RuCo2Ni2Si10 (I4mm)

The starting structure is that of CoSi2 (Fm-3m), with 1/5 of the Co replaced by Ru and 2/5 of the Co replaced by Ni in one ordered arrangement.

Method
The geometry is from PBEsol (VASP, 450 eV cutoff) under symmetry constraints. Values from the machine-learned potential SevenNet-0 follow a separate relaxation.

Computing times, on virtual CPUs of a shared server
Method | k-points | One run
PBEsol (VASP) | 8×8×8 | 5.4 min on 2 CPUs
LAK (VASP) | 8×8×8 | 7.1 min on 6 CPUs
SevenNet-0 | n/a | under 1 s on 1 CPU
One run is the wall time to compute the 15-atom cell from scratch, at fixed geometry with those k-points, plus any analysis of its bands, orbitals and charges, which differs between methods.

A machine-learned potential finds that this structure, once disturbed, distorts and gains at least 7 meV per atom. The density of states is a broadened average over interpolated bands, and can be 20% or more from the value at the Fermi level itself. The properties listed below are for a state with no moment on Co or Ni.

Properties
Formation energy (eV/atom): PBEsol gives −0.502, SevenNet-0 gives −0.435
Volume per atom (Å³): PBEsol gives 13.09, SevenNet-0 gives 13.52
Bulk modulus (GPa): SevenNet-0 gives 152
Density of states within 0.4 eV of E_F (states/eV per atom): PBEsol gives 0.29

It has no band gap in PBEsol. The tight-binding model GFN1-xTB disagrees on the volume per atom, giving 14.82 Å³.

Stability
At 0 K, SevenNet-0 finds it unstable, with imaginary vibration in a supercell of 60 atoms (down to 86i cm⁻¹).

Structure
The crystal is tetragonal (I4mm). Its primitive cell in extended XYZ format, in Å:
15
Lattice="-3.784 0 0 0 -3.784 0 -1.892 1.892 13.7179" pbc="T T T"
Si -3.784 -1.892 4.19
Si -3.784 -1.892 1.564
Si -1.892 0 6.812
Si -1.892 0 4.19
Si -3.784 -1.892 9.516
Si -3.784 -1.892 6.812
Si -1.892 0 12.221
Si -1.892 0 9.516
Si -1.892 0 1.564
Si -3.784 -1.892 12.221
Co -1.892 -1.892 2.878
Co -3.784 0 5.55
Ni -1.892 -1.892 8.197
Ni -3.784 0 10.817
Ru -1.892 -1.892 13.692